Relaxed structures: LaYAl2O6

A uniaxial stress strained LaYAl2O6 along [100]. Positive strain is tensile. The atoms and the rest of the lattice relaxed, so that the only stress is the imposed one.

LaYAl2O6 (I-42m), -1.6% uniaxial strain along [100], relaxed in PBEsol (Quantum ESPRESSO):
{"group": "I222", "cell": {"a": 5.178, "b": 5.274, "c": 7.585}, "sites": [["Al", "4j", 0, 0.5, 0.2498], ["La", "2a", 0, 0, 0], ["O", "2b", 0, 0.5, 0.5], ["O", "2d", 0, 0.5, 0], ["O", "8k", 0.1989, 0.1992, 0.7376], ["Y", "2c", 0, 0, 0.5]]}

LaYAl2O6 (I-42m), -0.8% uniaxial strain along [100], relaxed in PBEsol (Quantum ESPRESSO):
{"group": "I222", "cell": {"a": 5.22, "b": 5.268, "c": 7.565}, "sites": [["Al", "4j", 0, 0.5, 0.2499], ["La", "2a", 0, 0, 0], ["O", "2b", 0, 0.5, 0.5], ["O", "2d", 0, 0.5, 0], ["O", "8k", 0.1991, 0.1993, 0.7377], ["Y", "2c", 0, 0, 0.5]]}

LaYAl2O6 (I-42m), +0.8% uniaxial strain along [100], relaxed in PBEsol (Quantum ESPRESSO):
{"group": "I222", "cell": {"a": 5.257, "b": 5.304, "c": 7.527}, "sites": [["Al", "4j", 0, 0.5, 0.2499], ["La", "2a", 0, 0, 0], ["O", "2b", 0, 0.5, 0.5], ["O", "2d", 0, 0.5, 0], ["O", "8k", 0.1993, 0.1994, 0.2621], ["Y", "2c", 0, 0, 0.5]]}

LaYAl2O6 (I-42m), +1.6% uniaxial strain along [100], relaxed in PBEsol (Quantum ESPRESSO):
{"group": "I222", "cell": {"a": 5.252, "b": 5.346, "c": 7.509}, "sites": [["Al", "4j", 0, 0.5, 0.2499], ["La", "2a", 0, 0, 0], ["O", "2b", 0, 0.5, 0.5], ["O", "2d", 0, 0.5, 0], ["O", "8k", 0.1993, 0.1995, 0.262], ["Y", "2c", 0, 0, 0.5]]}

LaYAl2O6 (I-42m), +1.6% uniaxial strain along [100], other dimensions held, relaxed in PBEsol (Quantum ESPRESSO):
{"group": "I222", "cell": {"a": 5.262, "b": 5.346, "c": 7.546}, "sites": [["Al", "4j", 0, 0.5, 0.2499], ["La", "2a", 0, 0, 0], ["O", "2b", 0, 0.5, 0.5], ["O", "2d", 0, 0.5, 0], ["O", "8k", 0.1988, 0.1989, 0.2621], ["Y", "2c", 0, 0, 0.5]]}
